Nb7C2N5 (Immm)

The starting structure is that of NbN (Fm-3m), with 2/7 of the N replaced by C in one ordered arrangement.

How was it computed?
VASP relaxed the cell in r2SCAN, with PBE PAW potentials (C, N, Nb_sv), a 520 eV cutoff, Gaussian smearing of 0.1 eV. A copy was also relaxed with PBEsol (VASP) and the machine-learned potential MACE-MPA-0.

Computing times, on virtual CPUs of a shared AMD EPYC server
Method | k-points | One run
r2SCAN (VASP) | 9×9×9 | 3.6 min on 16 CPUs
PBEsol (VASP) | 9×9×9 | 4.2 min on 8 CPUs
MACE-MPA-0 | n/a | under 1 s on 1 CPU
One run is the wall time to compute the 14-atom cell from scratch, at fixed geometry with those k-points, plus any analysis of its bands, orbitals and charges, which differs between methods.

A machine-learned potential finds that this structure, once disturbed, distorts and gains at least 17 meV per atom. The formation energy's elemental references include diamond-cubic C. The density of states is a broadened average over interpolated bands, and can be 20% or more from the value at the Fermi level itself.

Where are the atoms?
data_Nb7C2N5
_symmetry_space_group_name_H-M 'Immm'
_symmetry_Int_Tables_number 71
_cell_length_a 3.136
_cell_length_b 4.418
_cell_length_c 22.065
_cell_angle_alpha 90
_cell_angle_beta 90
_cell_angle_gamma 90
loop_
_atom_site_label
_atom_site_fract_x
_atom_site_fract_y
_atom_site_fract_z
C1 0 0 0.3584
N1 0 0 0.2155
N2 0 0 0.0709
N3 0 0 0.5
Nb1 0.5 0 0.1428
Nb2 0 0.5 0.0741
Nb3 0.5 0 0
Nb4 0 0.5 0.2082

What is known of its stability?
At 0 K, MACE-MPA-0 finds it unstable, with imaginary vibration at the zone centre (down to 48i cm⁻¹).

What does the calculation predict?
Property | r2SCAN | PBEsol | MACE-MPA-0
Formation energy (eV/atom) | −1.049 | −1.064 | −0.834
Volume per atom (Å³) | 10.92 | 10.66 | 11.16
Density of states within 0.4 eV of E_F (states/eV per atom) | 0.44 | 0.46 | n/a

It has no band gap in r2SCAN, and the states at the Fermi level are mainly Nb d.